Relaxed structures: Ca2IrPtN2

In Ca2IrPtN2, a fraction x of the Pt atoms was replaced by Pd. Every composition used one cell of 12 atoms with 2 of these sites, and the atoms and the lattice relaxed.

Ca2IrPtN2 (Pmmm), relaxed in r2SCAN (VASP):
{"group": "Pmmm", "cell": {"a": 3.725, "b": 3.774, "c": 7.191}, "sites": [["Ca", "2q", 0, 0, 0.253], ["Ir", "1h", 0.5, 0.5, 0.5], ["N", "1b", 0.5, 0, 0], ["N", "1g", 0, 0.5, 0.5], ["Pt", "1f", 0.5, 0.5, 0]]}

Ca2IrPtN2 (Pmmm), relaxed in PBEsol (VASP):
{"group": "Pmmm", "cell": {"a": 3.719, "b": 3.75, "c": 7.064}, "sites": [["Ca", "2q", 0, 0, 0.2536], ["Ir", "1h", 0.5, 0.5, 0.5], ["N", "1b", 0.5, 0, 0], ["N", "1g", 0, 0.5, 0.5], ["Pt", "1f", 0.5, 0.5, 0]]}

Ca4Ir2PdPtN4 (Fmmm), relaxed in PBEsol (VASP):
{"group": "Fmmm", "cell": {"a": 7.419, "b": 7.557, "c": 14.001}, "sites": [["Ca", "16j", 0.25, 0.25, 0.1254], ["Ir", "8i", 0, 0, 0.2508], ["N", "8d", 0.25, 0, 0.25], ["N", "8h", 0, 0.2493, 0], ["Pd", "4b", 0, 0, 0.5], ["Pt", "4a", 0, 0, 0]]}

Ca2IrPdN2 (Pmmm), relaxed in r2SCAN (VASP):
{"group": "Pmmm", "cell": {"a": 3.703, "b": 3.85, "c": 7.043}, "sites": [["Ca", "2q", 0, 0, 0.2465], ["Ir", "1h", 0.5, 0.5, 0.5], ["N", "1b", 0.5, 0, 0], ["N", "1g", 0, 0.5, 0.5], ["Pd", "1f", 0.5, 0.5, 0]]}

Ca2IrPdN2 (Pmmm), relaxed in PBEsol (VASP):
{"group": "Pmmm", "cell": {"a": 3.701, "b": 3.809, "c": 6.926}, "sites": [["Ca", "2q", 0, 0, 0.2478], ["Ir", "1h", 0.5, 0.5, 0.5], ["N", "1b", 0.5, 0, 0], ["N", "1g", 0, 0.5, 0.5], ["Pd", "1f", 0.5, 0.5, 0]]}
